Relaxed structures: SiO2

In SiO2, one Si atom in 9 was replaced by B, Ga or Ge. All runs used one cell of 27 atoms, in which the atoms and the lattice relaxed.

Ge substituting for Si in SiO2 (P3121), 1 in 9, relaxed in PBE (VASP):
27
Lattice="5.0217 0.0131 5.5314 -2.5059 4.3828 5.5373 -2.5101 -4.3637 5.5204" pbc="T T T"
Si -1.174 -2.078 3.688
O -1.675 -0.684 4.364
O 1.291 1.217 4.9
Ge 2.371 0.004 5.543
O -1.072 3.252 6.214
O 1.337 -1.193 6.273
O -1.715 0.71 6.634
O 3.478 0.669 6.727
Si -1.198 2.08 7.341
Si 1.308 -2.332 7.441
O 0.249 1.78 8.027
O 2.78 -2.567 8.09
O -2.222 -2.416 8.067
O -2.244 2.555 8.501
O 2.754 2.568 8.46
O 0.296 -1.848 8.626
Si 1.312 2.287 9.154
Si -1.194 -2 9.257
O 0.826 3.706 9.789
O -1.647 -0.596 9.944
O 1.443 1.141 10.306
O -3.553 1.173 10.392
Si 2.388 0.022 11.018
Si -2.622 0.036 11.091
O 1.435 -1.103 11.712
O -1.716 0.671 12.289
Si 1.354 -2.24 12.879
